Relaxed structures: NbSe2

One point defect at a time was put into a sheet of NbSe2: Se vacancy; Nb vacancy. The perfect cell has 36 atoms. Its lattice was held, and the atoms relaxed.

A neutral Se vacancy in a sheet of NbSe2, 36-atom cell, relaxed in LDA (Quantum ESPRESSO):
35
Lattice="10.1896 5.8829 0 -10.1896 5.8829 0 0 0 16.3615" pbc="T T F"
Se -3.438 3.946 6.498
Se 6.834 3.946 6.498
Se -0.039 3.972 6.455
Se 3.435 3.972 6.455
Se 1.698 6.816 6.498
Se -5.032 6.872 6.455
Se 8.428 6.872 6.455
Se -0.024 9.746 6.455
Se 3.421 9.746 6.455
Se -1.698 6.863 6.564
Se 5.095 6.863 6.564
Se 1.698 0.98 7.081
Nb -0.248 2.104 8.12
Nb 3.645 2.104 8.12
Nb 1.698 10.499 8.12
Nb -3.378 2.023 8.184
Nb 1.698 4.848 8.159
Nb -5.142 4.93 8.159
Nb -1.743 4.856 8.184
Nb 5.14 4.856 8.184
Nb 8.539 4.93 8.159
Nb 0.063 7.828 8.184
Nb 3.334 7.828 8.184
Nb -3.415 7.906 8.184
Se -1.698 6.863 9.804
Se 5.095 6.863 9.804
Se -1.696 0.984 9.851
Se -0.002 3.918 9.851
Se 3.398 3.918 9.851
Se -3.448 3.952 9.854
Se 6.845 3.952 9.854
Se 1.698 6.803 9.854
Se -5.097 6.867 9.851
Se 0.004 9.805 9.851
Se 3.392 9.805 9.851

A neutral Nb vacancy in a sheet of NbSe2, 36-atom cell, relaxed in LDA (Quantum ESPRESSO):
35
Lattice="10.1896 5.8829 0 -10.1896 5.8829 0 0 0 16.3615" pbc="T T F"
Se -1.67 0.997 6.467
Se 1.67 0.997 6.467
Se 0 3.89 6.467
Se -5.104 6.871 6.519
Se -1.7 6.852 6.519
Se 1.7 6.852 6.519
Se 5.104 6.871 6.519
Se -3.386 9.809 6.519
Se 3.386 9.809 6.519
Se -3.365 3.904 6.571
Se 3.365 3.904 6.571
Se 0 9.841 6.571
Nb -5.138 4.927 8.181
Nb -1.596 4.871 8.181
Nb 1.596 4.871 8.181
Nb 5.138 4.927 8.181
Nb -8.467 5.007 8.181
Nb 8.467 5.007 8.181
Nb -6.872 7.771 8.181
Nb -3.397 7.844 8.181
Nb 0 7.794 8.181
Nb 3.397 7.844 8.181
Nb 6.872 7.771 8.181
Se -3.365 3.904 9.791
Se 3.365 3.904 9.791
Se -5.104 6.871 9.843
Se -1.7 6.852 9.843
Se 1.7 6.852 9.843
Se 5.104 6.871 9.843
Se -3.386 9.809 9.843
Se 0 9.841 9.791
Se 3.386 9.809 9.843
Se -1.67 0.997 9.895
Se 1.67 0.997 9.895
Se 0 3.89 9.895
